Relaxed structures from a DFT study of As on O's site in Pb2ZrTiO6 (R3m)

They can include metastable forms and reference structures, such as a clean host or a free molecule. Learned potentials proposed many of the starting structures, and made any amorphous part.

A periodic cell (AsO35Pb12Ti6Zr6, charge -1), relaxed in r2SCAN:
60
Lattice="5.7339 -6.621 -4.7477 -2.867 8.2762 -4.7477 5.7339 6.621 4.7477" pbc="T T T"
O 4.211 2.388 -7.604
Ti 2.925 1.661 -6.216
O 5.773 -1.625 -5.333
O 4.365 0.908 -5.268
O 7.178 5.86 -5.265
O 2.881 3.235 -5.225
O 4.487 5.601 -5.195
As 1.399 6.059 -5.13
Pb 5.882 3.255 -4.87
Pb 0.234 3.477 -4.843
Zr 5.652 -0.05 -3.88
Zr 8.654 4.95 -3.909
Zr 3.133 4.929 -3.662
O 3.961 -0.687 -3.003
O 4.534 3.742 -2.899
O 7.188 4.014 -2.863
O 1.462 8.837 -2.924
O 4.201 9.073 -2.891
O 7.089 -1.121 -2.807
O 6.003 1.583 -2.75
O 8.621 6.678 -2.835
O 7.172 9.017 -2.772
O 0.164 1.678 -2.712
O 1.565 3.976 -2.741
Pb 2.755 1.736 -2.598
O 3.143 6.571 -2.559
Pb 8.429 1.683 -2.482
Pb 0.023 6.628 -2.51
Pb 5.823 6.847 -2.469
Pb 5.846 -3.332 -2.393
Ti 2.515 -1.466 -1.748
Ti 8.607 -1.673 -1.471
Ti -0.003 3.285 -1.485
Ti 5.74 3.331 -1.476
Ti 2.87 8.261 -1.53
O 2.433 0.164 -0.747
O 5.643 4.991 -0.655
O 4.107 12.532 -0.659
O 8.502 -0.007 -0.569
O 2.751 9.981 -0.635
O 4.389 2.372 -0.512
O 10.074 2.493 -0.526
O 7.243 2.572 -0.54
O 1.521 7.437 -0.466
O 7.247 7.363 -0.511
O 4.38 7.664 -0.533
O 1.444 2.668 -0.402
Pb 5.826 0.185 -0.183
Pb 8.438 5.044 -0.218
Pb 2.651 4.882 -0.062
Zr 2.842 1.612 0.826
Zr 5.549 6.715 0.829
Zr 8.618 1.743 0.892
O 7.014 5.573 1.631
O 4.524 10.751 1.815
O 2.99 3.302 1.943
O 8.53 3.444 1.866
O 4.116 5.781 1.889
Pb 5.608 3.31 2.235
Pb 5.68 6.59 4.693

A periodic cell (AsO35Pb12Ti6Zr6, charge +1), relaxed in r2SCAN:
60
Lattice="5.7339 -6.621 -4.7477 -2.867 8.2762 -4.7477 5.7339 6.621 4.7477" pbc="T T T"
O 4.193 2.419 -7.621
Ti 2.946 1.692 -6.266
As 1.204 5.621 -5.555
O 4.345 0.795 -5.358
O 5.733 -1.622 -5.334
O 2.953 3.195 -5.2
O 4.379 5.74 -5.233
O 7.085 5.77 -5.224
Pb 5.923 3.27 -4.811
Pb 0.082 3.199 -4.688
Zr 5.688 -0.016 -3.855
Zr 8.665 4.986 -3.925
Zr 3.065 4.875 -3.799
O 3.922 -0.639 -3.007
O 2.815 6.659 -2.911
O 1.49 8.962 -2.873
O 4.243 9.028 -2.861
O 7.138 -1.029 -2.823
O 5.828 1.68 -2.802
O 4.491 3.948 -2.848
O 7.204 3.993 -2.817
O 8.56 6.649 -2.8
O 7.177 8.966 -2.787
O 1.495 3.968 -2.749
Pb 6.138 -3.337 -2.614
Pb 3.013 1.827 -2.586
Pb 5.854 6.789 -2.51
O 3.151 -3.285 -2.377
Pb 8.581 1.805 -2.376
Pb 0.099 6.587 -2.447
Ti 2.444 -1.27 -1.743
Ti 0.052 3.295 -1.452
Ti 5.791 3.351 -1.45
Ti 2.856 8.281 -1.525
Ti 8.606 -1.613 -1.432
O 2.503 0.216 -0.7
O 4.011 12.66 -0.674
O 5.636 4.981 -0.649
O 4.266 7.423 -0.572
O 2.813 9.91 -0.575
O 8.534 0.019 -0.487
O 4.329 2.445 -0.539
O 10.03 2.512 -0.473
O 1.449 7.412 -0.543
O 7.231 7.351 -0.501
O 7.198 2.536 -0.409
O 1.396 2.657 -0.355
Pb 8.569 5.25 -0.355
Pb 11.386 0.044 -0.052
Pb 5.94 0.071 -0.063
Pb 2.78 4.958 -0.071
Zr 2.919 1.623 0.834
Zr 5.608 6.656 0.816
Zr 8.652 1.797 0.998
O 7.025 5.383 1.545
O 4.455 10.694 1.832
O 2.894 3.335 1.946
O 4.191 5.69 1.926
O 5.787 8.25 2.056
Pb 5.54 3.4 2.246

A periodic cell (AsO35Pb12Ti6Zr6, charge +3), relaxed in r2SCAN:
60
Lattice="5.7339 -6.621 -4.7477 -2.867 8.2762 -4.7477 5.7339 6.621 4.7477" pbc="T T T"
O 4.181 2.484 -7.601
Ti 2.801 1.699 -6.28
O 7.115 5.605 -5.351
O 5.824 -1.679 -5.272
O 4.311 0.855 -5.282
O 2.709 3.323 -5.335
O 4.286 5.663 -5.336
Pb 5.868 3.203 -5.144
As 1.398 7.166 -4.158
Zr 8.574 4.999 -4.033
Zr 5.654 -0.043 -3.873
Zr 3.012 4.792 -3.87
O 1.392 4.056 -2.891
O 2.725 6.695 -2.915
O 7.201 8.838 -2.869
O 7.183 -0.939 -2.796
O 8.739 6.594 -2.751
O 4.284 8.996 -2.821
O 4.216 -0.863 -2.711
O 5.88 1.605 -2.662
Pb 8.575 1.909 -2.663
O 4.371 3.978 -2.734
O 7.22 4.006 -2.732
Pb 5.628 6.928 -2.664
Pb 6.002 -3.323 -2.63
O 3.113 -3.344 -2.545
Pb 2.748 1.61 -2.536
O 1.488 9.479 -2.368
Pb -0.41 6.33 -2.332
Ti 2.662 -1.637 -1.812
Ti 5.717 3.357 -1.559
Ti 8.595 -1.676 -1.548
Ti 0.032 3.222 -1.534
Ti 2.834 8.322 -1.455
O 2.589 0.008 -0.705
Pb 6.208 0.37 -0.632
O 1.509 2.483 -0.574
O 4.284 7.33 -0.635
O 7.211 7.336 -0.555
O 8.54 -0.142 -0.463
O 7.247 2.431 -0.465
O 10.187 2.365 -0.466
O 5.822 4.867 -0.487
Pb 8.287 5.104 -0.523
O 1.453 7.491 -0.468
O 4.395 12.344 -0.491
O 4.463 2.371 -0.412
Pb 0.033 0.116 -0.154
O 3.044 9.748 -0.237
Pb 2.702 4.904 -0.142
Pb 5.668 10.045 -0.139
Zr 2.97 1.499 0.824
Zr 5.593 6.636 0.778
Zr 8.671 1.761 0.922
O 2.782 3.362 1.781
O 7.185 5.623 1.756
O 4.234 5.638 1.913
O 5.785 8.308 1.916
Pb 5.499 3.344 1.98
O 4.397 10.732 1.991

A periodic cell (AsO35Pb12Ti6Zr6, atomic moments summing to 0.7 μB), relaxed in r2SCAN:
60
Lattice="5.7339 -6.621 -4.7477 -2.867 8.2762 -4.7477 5.7339 6.621 4.7477" pbc="T T T"
O 4.179 2.444 -7.608
Ti 2.914 1.686 -6.223
O 5.747 -1.631 -5.33
O 4.39 0.907 -5.316
O 7.174 5.867 -5.261
O 2.854 3.245 -5.213
O 4.5 5.573 -5.2
As 1.437 6.04 -5.22
Pb 5.883 3.261 -4.874
Pb 0.179 3.424 -4.774
Zr 5.653 -0.04 -3.861
Zr 8.641 4.961 -3.904
Zr 3.139 4.908 -3.666
O 3.915 -0.644 -3.042
O 4.511 3.708 -2.889
O 1.451 8.854 -2.885
O 4.185 9.103 -2.902
O 7.075 -1.13 -2.809
O 0.142 1.703 -2.769
O 7.166 4.028 -2.848
O 8.646 6.683 -2.829
O 7.162 8.981 -2.775
O 6.012 1.569 -2.722
O 1.544 4.006 -2.736
Pb 2.788 1.75 -2.586
O 3.094 6.599 -2.647
Pb 6 -3.35 -2.467
Pb 8.455 1.698 -2.463
Pb 0.016 6.589 -2.458
Pb 5.813 6.855 -2.49
Ti 2.468 -1.454 -1.76
Ti 8.616 -1.666 -1.462
Ti 0.002 3.281 -1.475
Ti 5.755 3.345 -1.471
Ti 2.854 8.268 -1.533
O 2.478 0.118 -0.705
O 5.601 4.995 -0.664
O 4.096 12.526 -0.659
O 8.463 -0.008 -0.56
O 4.394 7.649 -0.577
O 2.752 9.964 -0.614
O 4.399 2.359 -0.501
O 10.081 2.473 -0.515
O 7.232 2.563 -0.501
O 7.264 7.346 -0.507
O 1.53 7.397 -0.475
O 1.437 2.639 -0.414
Pb 8.473 5.132 -0.252
Pb 5.905 0.23 -0.181
Pb 2.669 4.902 -0.065
Pb 11.409 -0.016 -0.035
Zr 2.877 1.592 0.822
Zr 5.542 6.697 0.816
Zr 8.637 1.786 0.927
O 6.986 5.522 1.608
O 4.502 10.747 1.824
O 2.946 3.302 1.936
O 4.095 5.793 1.884
O 8.595 3.43 1.981
Pb 5.612 3.291 2.234

A periodic cell (AsO35Pb12Ti6Zr6, charge +2, atomic moments summing to 0.7 μB), relaxed in r2SCAN:
60
Lattice="5.7339 -6.621 -4.7477 -2.867 8.2762 -4.7477 5.7339 6.621 4.7477" pbc="T T T"
O 4.229 2.423 -7.543
Pb 3.271 4.644 -7.322
Ti 2.908 1.616 -6.183
As 1.561 6.239 -5.71
O 5.849 -1.632 -5.314
O 4.417 5.729 -5.264
O 2.921 3.305 -5.247
O 7.099 5.71 -5.231
O 4.132 0.716 -5.087
Pb 5.898 3.192 -4.818
Pb 0.106 3.255 -4.811
Pb 8.449 8.257 -4.754
Zr 5.716 -0.076 -3.842
Zr 3.145 4.925 -3.802
Zr 8.58 4.937 -3.85
O 1.681 -0.507 -3.184
O 1.369 4.271 -3.007
O 7.34 -0.867 -2.862
O 0.117 1.81 -2.87
O 1.542 9.024 -2.885
O 5.861 1.672 -2.828
O 7.187 3.966 -2.767
O 2.877 6.675 -2.778
O 8.467 6.715 -2.802
O 4.299 9.035 -2.79
O 7.26 9.18 -2.815
O 4.495 4.034 -2.734
Pb 2.678 1.656 -2.583
O 4.435 -1.026 -2.477
Pb 8.404 1.643 -2.507
Pb 0.192 6.419 -2.487
Pb 5.798 6.866 -2.525
Ti 2.243 -1.556 -1.731
Ti -0.068 3.287 -1.514
Ti 5.727 3.295 -1.458
Ti 2.831 8.227 -1.487
Ti 8.629 -1.629 -1.445
O 2.548 0.066 -0.675
O 7.217 2.398 -0.554
O 1.487 2.618 -0.557
O 7.039 7.617 -0.625
O 4.037 12.507 -0.568
O 4.415 2.408 -0.458
O 10.083 2.531 -0.494
O 5.89 4.93 -0.473
O 1.369 7.465 -0.527
O 4.247 7.475 -0.496
O 2.756 9.895 -0.527
O 8.625 -0.029 -0.438
Pb 8.385 4.981 -0.33
Pb 2.713 4.805 -0.075
Pb 5.974 0.216 -0.012
Zr 2.883 1.504 0.764
Zr 5.573 6.629 0.818
Zr 8.629 1.796 0.934
O 8.312 3.573 1.817
O 2.877 3.321 1.86
O 4.421 10.77 1.918
O 4.358 5.672 2.047
Pb 5.405 3.168 2.248

A periodic cell (AsO35Pb12Ti6Zr6, charge +5), relaxed in r2SCAN:
60
Lattice="5.7339 -6.621 -4.7477 -2.867 8.2762 -4.7477 5.7339 6.621 4.7477" pbc="T T T"
O 4.141 2.561 -7.564
O 1.377 2.769 -7.26
As 1.23 4.254 -6.324
Ti 2.991 1.651 -6.206
O 4.124 5.889 -5.353
O 4.309 0.789 -5.253
O 7.105 5.701 -5.288
O 5.773 -1.682 -5.166
O 2.87 3.21 -5.1
Pb 5.968 3.279 -4.957
Zr 8.615 5.128 -3.913
Zr 5.614 0.028 -3.802
Zr 3.041 4.906 -3.824
O 7.242 -0.857 -2.866
O 2.702 6.775 -2.939
O 8.453 6.875 -2.882
Pb 6.277 -3.025 -2.832
O 5.902 1.791 -2.813
O 1.382 4.199 -2.811
O 4.142 9.152 -2.845
Pb 8.363 1.796 -2.678
O 4.421 4.122 -2.735
O 7.187 4.221 -2.744
Pb 2.585 1.897 -2.64
O 1.441 9.23 -2.581
O 4.355 -0.949 -2.501
Pb 0.157 6.495 -2.46
Pb 5.91 6.618 -2.473
Pb 2.912 11.358 -2.527
Ti 2.669 -1.404 -1.647
Ti 2.837 8.223 -1.609
Ti 8.736 -1.621 -1.537
Ti 5.668 3.31 -1.477
Ti -0.054 3.344 -1.418
O 1.437 2.476 -0.531
O 7.241 2.605 -0.532
O 5.808 4.967 -0.492
O 7.227 7.346 -0.547
O 1.466 7.415 -0.505
O 4.295 7.49 -0.527
O 4.438 12.418 -0.482
O 8.528 -0.072 -0.446
O 2.811 -0.043 -0.4
O 10.129 2.418 -0.433
O 4.397 2.499 -0.424
Pb 8.37 5 -0.435
O 2.912 9.902 -0.404
Pb 5.891 -0.142 -0.268
Pb 0.156 0.215 -0.098
Pb 2.818 5.112 -0.145
Pb 5.247 9.731 0.159
Zr 8.504 1.61 0.674
Zr 5.654 6.608 0.821
Zr 2.957 1.621 0.85
O 2.786 3.439 1.896
O 7.241 5.83 1.901
O 5.816 8.391 1.907
O 8.627 3.333 2.032
O 4.208 5.766 1.959
O 4.338 10.744 2.017

A periodic cell (AsO35Pb12Ti6Zr6, charge +4, atomic moments summing to 0.8 μB), relaxed in r2SCAN:
60
Lattice="5.7339 -6.621 -4.7477 -2.867 8.2762 -4.7477 5.7339 6.621 4.7477" pbc="T T T"
O 4.155 2.558 -7.559
O 1.403 2.807 -7.242
As 1.243 4.302 -6.265
Ti 2.977 1.657 -6.216
O 4.148 5.901 -5.351
O 4.284 0.77 -5.262
O 7.099 5.721 -5.261
O 5.798 -1.663 -5.185
O 2.889 3.186 -5.07
Pb 5.993 3.283 -4.987
Zr 8.617 5.119 -3.901
Zr 5.625 0.034 -3.822
Zr 3.04 4.903 -3.843
O 2.677 6.776 -2.976
Pb 6.251 -3.043 -2.902
O 7.279 -0.781 -2.857
O 8.434 6.888 -2.901
O 5.92 1.816 -2.842
O 1.383 4.187 -2.82
O 4.16 9.154 -2.805
O 4.415 4.154 -2.711
O 7.171 4.261 -2.715
Pb 8.369 1.726 -2.636
Pb 2.579 1.896 -2.649
O 1.443 9.21 -2.625
O 4.364 -0.919 -2.512
Pb 0.138 6.481 -2.482
Pb 5.912 6.595 -2.479
Pb 2.879 11.365 -2.521
Ti 2.674 -1.412 -1.662
Ti 2.814 8.208 -1.615
Ti 8.721 -1.63 -1.532
Ti 5.68 3.311 -1.482
Ti -0.053 3.347 -1.442
O 7.197 7.358 -0.554
O 1.467 2.496 -0.532
O 7.258 2.591 -0.528
O 5.815 4.942 -0.458
O 1.423 7.42 -0.543
O 4.223 7.387 -0.54
O 4.409 12.413 -0.498
O 2.819 -0.058 -0.4
O 8.559 -0.051 -0.423
O 10.146 2.437 -0.416
O 4.411 2.48 -0.442
Pb 8.391 4.968 -0.443
O 2.807 9.895 -0.408
Pb 5.889 -0.138 -0.28
Pb 0.139 0.221 -0.125
Pb 2.834 5.097 -0.139
Pb 5.21 9.682 0.132
Zr 8.522 1.624 0.726
Zr 2.95 1.63 0.84
Zr 5.653 6.611 0.824
O 2.852 3.445 1.909
O 7.251 5.828 1.892
O 8.641 3.376 2.025
O 4.234 5.768 1.988
O 5.843 8.339 1.985
O 4.323 10.782 2.066

A periodic cell (AsO35Pb12Ti6Zr6, charge -1), relaxed in r2SCAN:
60
Lattice="5.7339 -6.621 -4.7477 -2.867 8.2762 -4.7477 5.7339 6.621 4.7477" pbc="T T T"
O 4.096 2.592 -7.718
Ti 2.746 1.655 -6.313
O 4.405 1.037 -5.575
O 5.569 -1.613 -5.397
O 1.603 5.953 -5.39
O 2.897 3.323 -5.278
Pb 5.761 3.318 -5.051
O 4.817 5.58 -4.844
Zr 5.383 0.113 -4.106
Zr 2.895 4.974 -3.96
Zr 8.643 4.923 -3.822
O 3.922 -0.669 -3.005
O 5.752 1.846 -3.014
O 1.331 4.178 -2.936
O 7.016 4.223 -2.86
O 3.016 6.702 -2.871
O 8.644 6.732 -2.872
O 0.207 1.691 -2.756
O 1.358 8.858 -2.798
O 4.149 9.132 -2.815
Pb 5.491 -3.489 -2.68
Pb 8.246 1.551 -2.691
O 7.123 9.056 -2.675
O 4.23 4.051 -2.64
Pb 5.599 6.543 -2.591
Pb 0.061 6.691 -2.625
As 7.004 -1.024 -2.542
Pb 2.692 1.818 -2.5
Ti 5.629 3.325 -1.575
Ti 2.853 -1.635 -1.539
Ti -0.084 3.321 -1.503
Ti 2.861 8.279 -1.534
Ti 8.869 -1.775 -1.285
O 7.218 2.353 -0.656
O 1.48 7.3 -0.587
O 1.903 12.476 -0.604
O 2.787 -0.018 -0.547
O 4.423 2.344 -0.489
O 1.551 2.718 -0.525
O 5.811 4.873 -0.466
O 4.307 7.474 -0.496
O 2.75 9.854 -0.499
O 10.21 2.397 -0.401
O 7.348 7.345 -0.391
O 4.58 12.21 -0.441
O 8.875 -0.18 -0.238
Pb 5.57 0.077 -0.16
Pb 2.681 5.088 -0.171
Pb 8.346 4.92 -0.12
Pb 5.715 9.989 -0.089
Zr 8.531 1.597 0.813
Zr 2.846 1.716 0.88
Zr 5.662 6.625 0.883
O 8.702 3.391 1.838
O 4.378 10.535 1.892
O 7.081 5.539 1.983
O 4.26 5.749 1.982
O 3.174 3.228 2.155
Pb 5.764 3.374 2.179
Pb 5.727 6.632 4.594

A periodic cell (AsO35Pb12Ti6Zr6, charge +1), relaxed in r2SCAN:
60
Lattice="5.7339 -6.621 -4.7477 -2.867 8.2762 -4.7477 5.7339 6.621 4.7477" pbc="T T T"
O 4.357 2.438 -7.572
O 1.558 2.57 -7.498
Ti 2.71 1.71 -6.277
Ti 6.084 6.588 -5.855
O 4.187 0.746 -5.425
O 7.295 5.241 -5.374
O 1.512 5.822 -5.361
O 5.723 -1.734 -5.276
O 2.946 3.245 -5.194
Pb 5.645 3.428 -4.854
O 4.673 5.624 -4.897
O 6.055 8.069 -4.838
Zr 5.496 0.061 -4.134
Zr 2.842 5.019 -4.027
Zr 8.639 5.01 -3.838
O 4.165 -0.873 -2.875
O 8.555 6.755 -2.913
As 7.394 -1.233 -2.806
O 5.907 1.507 -2.776
O 4.374 3.946 -2.755
O 7.164 3.967 -2.786
O 1.473 4.056 -2.818
O 2.944 6.635 -2.773
O 1.518 9.176 -2.8
Pb 5.348 -3.264 -2.688
Pb 8.386 1.836 -2.721
Pb -0.125 6.994 -2.733
O 4.331 8.963 -2.698
Pb 2.651 1.908 -2.636
Pb 5.489 6.757 -2.54
Ti 2.791 8.375 -1.573
Ti 2.855 -1.526 -1.543
Ti -0.085 3.345 -1.537
Ti 5.689 3.346 -1.514
Pb 2.685 5.245 -0.721
O 1.367 7.401 -0.674
O 1.451 2.422 -0.584
O 7.159 2.318 -0.535
O 4.388 2.36 -0.496
O 10.112 2.404 -0.501
O 7.169 7.41 -0.488
O 4.357 12.353 -0.542
O 2.935 -0.043 -0.42
O 5.828 4.822 -0.398
O 4.191 7.243 -0.436
Pb 5.516 0.249 -0.349
O 3.055 9.693 -0.316
Pb 8.377 5.099 -0.16
Pb 0.04 0.251 -0.13
Pb 5.595 9.972 -0.135
Zr 8.531 1.672 0.835
Zr 2.827 1.9 0.861
Zr 5.61 6.625 0.908
O 2.596 3.712 1.836
O 8.618 3.387 1.894
O 7.268 5.719 1.906
O 5.807 8.374 1.862
O 4.42 10.687 1.905
Pb 5.898 3.526 2.202
O 4.58 5.62 2.344

A periodic cell (AsO35Pb12Ti6Zr6, atomic moments summing to 0.7 μB), relaxed in r2SCAN:
60
Lattice="5.7339 -6.621 -4.7477 -2.867 8.2762 -4.7477 5.7339 6.621 4.7477" pbc="T T T"
O 4.38 2.402 -7.542
O 1.612 2.637 -7.532
Ti 2.702 1.72 -6.297
Ti 6.055 6.524 -5.94
O 4.145 0.693 -5.503
O 1.54 5.804 -5.387
O 7.327 5.291 -5.328
O 5.703 -1.743 -5.2
O 3 3.217 -5.148
Pb 5.604 3.434 -5.015
O 4.652 5.62 -4.911
O 6.077 8.013 -4.842
Zr 5.435 0.161 -4.117
Zr 2.826 5.006 -3.999
Zr 8.632 5.002 -3.814
O 8.532 6.791 -2.973
O 4.163 -0.84 -2.879
O 5.748 1.753 -2.927
O 1.479 4.076 -2.764
O 2.964 6.638 -2.77
O 1.583 9.102 -2.832
Pb 5.433 -3.14 -2.735
As 7.304 -0.859 -2.666
Pb 8.414 1.857 -2.691
O 4.347 4.068 -2.685
O 7.189 4.051 -2.7
Pb -0.144 6.942 -2.736
O 4.383 8.955 -2.652
Pb 2.647 1.909 -2.596
Pb 5.478 6.685 -2.59
Ti 2.819 -1.572 -1.557
Ti 5.661 3.345 -1.556
Ti 2.805 8.334 -1.572
Ti -0.076 3.363 -1.522
O 1.337 7.385 -0.703
O 7.146 2.235 -0.566
O 10.085 2.391 -0.555
O 1.443 2.455 -0.551
Pb 2.63 5.237 -0.571
O 4.383 12.314 -0.556
O 4.382 2.32 -0.543
O 7.141 7.437 -0.527
O 2.938 -0.104 -0.425
O 4.16 7.216 -0.405
Pb 5.496 0.187 -0.324
O 5.831 4.79 -0.338
O 3.052 9.689 -0.318
Pb 5.549 9.966 -0.171
Pb 0.001 0.216 -0.138
Pb 8.373 5.036 -0.15
Zr 8.538 1.64 0.824
Zr 2.852 1.845 0.866
Zr 5.634 6.63 0.89
O 8.66 3.401 1.822
O 7.28 5.738 1.907
O 5.809 8.387 1.859
O 4.469 10.746 1.908
O 2.959 3.411 2.023
Pb 5.761 3.492 2.149
O 4.592 5.632 2.33

A periodic cell (AsO35Pb12Ti6Zr6, charge +2, atomic moments summing to 0.6 μB), relaxed in r2SCAN:
60
Lattice="5.7339 -6.621 -4.7477 -2.867 8.2762 -4.7477 5.7339 6.621 4.7477" pbc="T T T"
O 4.358 2.446 -7.563
O 1.578 2.634 -7.489
Ti 2.708 1.704 -6.276
Ti 6.099 6.597 -5.8
O 4.198 0.781 -5.401
O 1.47 5.786 -5.359
O 5.708 -1.714 -5.297
O 7.294 5.25 -5.346
O 2.956 3.242 -5.176
O 4.62 5.668 -4.984
Pb 5.627 3.413 -4.876
O 6.065 8.08 -4.798
Zr 5.487 0.066 -4.129
Zr 2.833 5.023 -4.064
Zr 8.653 5.027 -3.826
As 7.473 -1.369 -2.869
O 8.563 6.774 -2.893
O 4.249 -0.877 -2.814
O 5.906 1.547 -2.802
O 4.402 4.013 -2.763
O 7.205 3.969 -2.752
O 1.501 4.073 -2.783
O 2.938 6.63 -2.772
O 1.527 9.164 -2.792
Pb 5.281 -3.329 -2.702
Pb 2.621 1.894 -2.666
Pb 8.365 1.879 -2.73
Pb -0.124 6.98 -2.722
O 4.33 8.979 -2.669
Pb 5.482 6.741 -2.506
Ti 2.795 8.373 -1.558
Ti 2.843 -1.532 -1.537
Ti -0.091 3.35 -1.527
Ti 5.687 3.354 -1.528
Pb 2.666 5.216 -0.841
O 1.445 2.427 -0.575
O 1.397 7.37 -0.623
O 7.152 2.318 -0.533
O 4.396 2.357 -0.511
O 10.115 2.417 -0.474
O 4.215 7.254 -0.456
O 7.164 7.421 -0.498
O 4.351 12.358 -0.549
O 2.948 -0.048 -0.406
Pb 5.501 0.258 -0.37
O 5.84 4.823 -0.387
O 3.037 9.691 -0.295
Pb 8.358 5.071 -0.168
Pb 0.034 0.271 -0.135
Pb 5.57 9.948 -0.146
Zr 8.5 1.663 0.831
Zr 2.833 1.848 0.833
Zr 5.597 6.626 0.909
O 2.652 3.668 1.832
O 8.633 3.406 1.874
O 7.282 5.739 1.908
O 5.825 8.376 1.865
O 4.417 10.67 1.905
Pb 5.867 3.52 2.199
O 4.521 5.64 2.336

A periodic cell (AsO35Pb12Ti6Zr6, charge +5), relaxed in r2SCAN:
60
Lattice="5.7339 -6.621 -4.7477 -2.867 8.2762 -4.7477 5.7339 6.621 4.7477" pbc="T T T"
O 4.075 2.556 -7.642
Ti 2.857 1.657 -6.301
O 1.753 6.036 -5.466
O 4.281 0.931 -5.321
O 2.681 3.317 -5.279
O 7.311 5.807 -5.283
O 5.719 -1.695 -5.176
O 4.33 5.895 -5.219
Pb 0.188 3.17 -5.014
Pb 6.088 3.256 -4.983
Zr 5.569 0.102 -4.098
Zr 8.783 4.974 -3.875
Zr 2.911 4.88 -3.85
Pb 5.414 -3.792 -3.019
O 4.138 -0.752 -2.851
O 1.217 4.209 -2.919
O 7.03 4.202 -2.854
O 8.535 6.742 -2.856
O 5.718 1.734 -2.814
O 2.702 6.682 -2.774
O 1.335 9.112 -2.759
O 4.092 9.135 -2.843
O 7.132 9.07 -2.816
Pb 8.935 1.675 -2.705
O 4.237 4.032 -2.677
Pb 0.253 6.745 -2.677
Pb 5.988 6.518 -2.567
Pb 3.038 1.693 -2.469
Ti 8.975 -1.671 -1.568
Ti 2.856 -1.544 -1.605
Ti 5.852 3.315 -1.643
Ti 0.079 3.39 -1.59
As 6.051 -1.525 -1.517
Ti 2.94 8.217 -1.474
O 8.507 -0.042 -0.695
O 1.427 2.48 -0.597
O 5.65 4.978 -0.551
O 7.141 7.467 -0.573
O 4.315 2.438 -0.453
O 7.109 2.544 -0.472
O 4.266 7.44 -0.503
O 1.433 7.489 -0.451
O 2.836 -0.036 -0.443
O 10.091 2.473 -0.407
Pb 3.191 5.02 -0.381
O 2.806 9.884 -0.44
O 4.515 12.325 -0.45
Pb 8.758 4.704 -0.262
Pb 0.252 -0.056 -0.216
Pb 5.484 0.542 0.129
Zr 8.538 1.48 0.686
Zr 5.86 6.613 0.823
Zr 2.756 1.883 0.924
O 4.15 5.857 1.823
O 8.628 3.351 1.877
O 2.678 3.619 1.916
O 5.654 8.379 1.866
O 7.153 5.693 2.06
Pb 6.134 3.274 2.219
O 4.221 10.65 2.159

A periodic cell (AsO35Pb12Ti6Zr6, charge +4, atomic moments summing to 0.7 μB), relaxed in r2SCAN:
60
Lattice="5.7339 -6.621 -4.7477 -2.867 8.2762 -4.7477 5.7339 6.621 4.7477" pbc="T T T"
O 4.099 2.519 -7.62
Ti 2.869 1.674 -6.304
O 1.739 6.02 -5.5
O 4.28 0.897 -5.314
O 7.282 5.789 -5.266
O 4.336 5.879 -5.273
O 2.702 3.284 -5.24
O 5.678 -1.742 -5.133
Pb 0.212 3.158 -5.042
Pb 6.088 3.257 -5.019
Zr 5.588 0.09 -4.092
Zr 2.935 4.926 -3.88
Pb 5.523 -3.757 -3.138
O 4.089 -0.722 -2.862
O 1.275 4.197 -2.884
O 5.672 1.726 -2.793
O 7.058 4.192 -2.819
O 2.713 6.712 -2.788
O 8.531 6.723 -2.847
O 7.12 9.033 -2.788
O 4.14 9.156 -2.755
Pb 8.926 1.671 -2.664
O 4.278 4.081 -2.729
Pb 0.268 6.809 -2.687
O 1.289 9.108 -2.665
Pb 6.017 6.546 -2.572
Pb 3.071 1.722 -2.514
Ti 2.86 -1.543 -1.606
As 6.033 -1.526 -1.606
Ti 5.846 3.334 -1.646
Ti 0.088 3.387 -1.626
Ti 8.947 -1.685 -1.541
Ti 2.957 8.228 -1.472
O 8.5 -0.047 -0.655
O 7.143 7.456 -0.554
O 1.34 2.437 -0.533
O 4.226 2.522 -0.497
O 10.013 2.461 -0.483
O 5.634 4.972 -0.529
O 4.266 7.444 -0.485
O 4.5 12.309 -0.472
O 2.804 -0.049 -0.422
O 7.065 2.53 -0.45
Pb 3.188 4.98 -0.36
O 1.437 7.454 -0.433
O 2.785 9.874 -0.41
Pb 8.761 4.718 -0.271
Pb 0.273 -0.05 -0.234
Pb 5.572 0.573 0.096
Zr 8.566 1.504 0.73
Zr 5.839 6.613 0.824
Zr 2.805 1.842 0.91
Zr 3.051 11.591 0.871
O 4.119 5.864 1.842
O 8.596 3.376 1.853
O 2.705 3.59 1.902
O 5.655 8.382 1.871
O 7.123 5.696 2.077
O 4.266 10.673 2.128
Pb 6.141 3.284 2.199

A periodic cell (AsO35Pb12Ti6Zr6, charge +3), relaxed in r2SCAN:
60
Lattice="5.7339 -6.621 -4.7477 -2.867 8.2762 -4.7477 5.7339 6.621 4.7477" pbc="T T T"
O 4.052 2.534 -7.636
Ti 2.859 1.673 -6.313
O 4.21 5.923 -5.405
O 4.268 0.88 -5.291
O 2.736 3.325 -5.302
O 1.348 5.731 -5.275
O 7.159 5.562 -5.173
O 5.648 -1.74 -5.145
Pb 6.035 3.289 -5.027
Pb 0.158 3.395 -4.919
Zr 5.586 0.105 -4.026
Zr 8.743 5.013 -3.881
Zr 2.882 5.056 -3.929
O 4.229 -0.893 -2.792
O 5.619 1.741 -2.794
Pb 8.942 1.826 -2.772
O 1.369 4.084 -2.806
O 4.283 4.149 -2.802
O 8.539 6.731 -2.846
O 2.675 6.754 -2.812
O 7.136 9.041 -2.841
O 4.104 9.121 -2.759
O 7.128 4.136 -2.716
Pb 5.509 -3.531 -2.609
Pb 3.005 1.942 -2.575
Pb 5.972 6.535 -2.551
Pb 0.218 6.785 -2.575
O 1.153 9.102 -2.479
Ti 9.096 -1.863 -1.726
Ti 5.83 3.336 -1.619
Ti 2.939 -1.562 -1.509
As 6.97 -0.779 -1.544
Ti 0.041 3.374 -1.515
Ti 2.947 8.248 -1.425
O 8.473 -0.192 -0.643
O 4.113 2.599 -0.565
O 5.649 4.969 -0.553
O 7.17 7.442 -0.605
O 4.33 12.299 -0.578
O 1.289 2.348 -0.542
O 9.96 2.435 -0.546
O 4.258 7.377 -0.496
O 2.737 -0.085 -0.39
O 6.97 2.424 -0.419
Pb 3.184 4.988 -0.394
O 1.437 7.345 -0.414
O 2.789 9.759 -0.276
Pb 0.172 0.12 -0.214
Pb 8.753 4.799 -0.153
Pb 5.369 0.528 0.182
Zr 8.576 1.559 0.762
Zr 5.913 6.648 0.804
Zr 2.763 1.753 0.864
O 8.576 3.317 1.828
O 2.722 3.485 1.839
O 4.326 5.724 1.845
O 7.23 5.647 1.945
O 5.639 8.337 1.882
O 4.348 10.645 1.997
Pb 6.161 3.379 2.129
